Crystal record: Li3AgSn2O6 (P21)

This crystal was derived from Ag2GeO3 (P212121) by replacing 75% of the Ag by Li in an ordered pattern, then replacing Ge by Sn.

We optimised the atoms and lattice with plane-wave r2SCAN in our DFT code, keeping the symmetry. For comparison we relaxed it with the hybrid HSE06 (our DFT code) and PBEsol (our DFT code).

Computing times, on virtual CPUs of a shared Intel Xeon server
Method | k-points | One run
r2SCAN (our DFT code) | 7×5×3 | 2.8 min on 2 CPUs
r2SCAN (VASP) | 7×5×3 | not given
PBEsol (our DFT code) | 7×5×3 | 4.3 min on 1 CPU
r2SCAN (our DFT code, second run) | 7×5×3 | 3.1 min on 1 CPU
HSE06 (our DFT code) | 7×5×3 | 2.9 min on 8 CPUs
CAM-B3LYP (our DFT code) | 3×2×1 | 2.5 min on 1 CPU
One run is the wall time to compute the 24-atom cell from scratch, at fixed geometry with those k-points, plus any analysis of its bands, orbitals and charges, which differs between methods.

Property | Method and value
Band gap (eV) | r2SCAN gives 0.74, HSE06 gives 1.85, PBEsol gives 0.44
Formation energy (eV/atom) | r2SCAN gives −1.543, HSE06 gives −1.424, PBEsol gives −1.441
Volume per atom (Å³) | r2SCAN gives 13.51, HSE06 gives 13.65, PBEsol gives 13.48
Harmonic-mean electron mass (m_e) | r2SCAN gives 0.415, PBEsol gives 0.555

In r2SCAN the gap is indirect; the valence edge is mainly O p and Ag d. CAM-B3LYP typically makes a semiconductor's gap 2.5 eV too wide. The hybrid CAM-B3LYP in our DFT code disagrees on the band gap, giving 4.83 eV.

At 0 K, the machine-learned potential SevenNet-0 finds no imaginary vibration in a supercell of 48 atoms.

data_Li3AgSn2O6
_symmetry_space_group_name_H-M 'P21'
_symmetry_Int_Tables_number 4
_cell_length_a 6.629
_cell_length_b 4.642
_cell_length_c 10.542
_cell_angle_alpha 90
_cell_angle_beta 91.01
_cell_angle_gamma 90
loop_
_atom_site_label
_atom_site_fract_x
_atom_site_fract_y
_atom_site_fract_z
O1 0.3732 0.2295 0.0278
O2 0.1331 0.311 0.5581
O3 0.6377 0.3135 0.2683
O4 0.1085 0.684 0.2281
O5 0.9007 0.1949 0.0767
O6 0.6141 0.2776 0.5629
Sn1 0.3583 0.0518 0.5816
Sn2 0.142 0.4526 0.0777
Li1 0.1168 0.4988 0.7389
Ag1 0.3859 0.9842 0.2252
Li2 0.1167 0.5978 0.4143
Li3 0.6285 0.4043 0.0885